Relaxed structures: Ba2SrTi3O9

In Ba2SrTi3O9, every Ti atom was replaced by Zr, Sn or Hf. Each began in the structure of Ba2SrTi3O9, and the atoms and the lattice relaxed within its symmetry.

Ba2SrZr3O9 (Amm2), held on the lattice of Ba2SrTi3O9, relaxed in PBEsol (VASP):
{"group": "Amm2", "cell": {"a": 3.94, "b": 5.626, "c": 16.904}, "sites": [["Ba", "2a", 0, 0, 0.3351], ["Ba", "2a", 0, 0, 0.6661], ["O", "2a", 0, 0, 0.1664], ["O", "2a", 0, 0, 0.5049], ["O", "2a", 0, 0, 0.8451], ["O", "4e", 0.5, 0.2431, 0.0816], ["O", "4e", 0.5, 0.2479, 0.7503], ["O", "4e", 0.5, 0.2485, 0.9185], ["Sr", "2a", 0, 0, 0.0004], ["Zr", "2b", 0.5, 0, 0.1662], ["Zr", "2b", 0.5, 0, 0.5003], ["Zr", "2b", 0.5, 0, 0.8346]]}
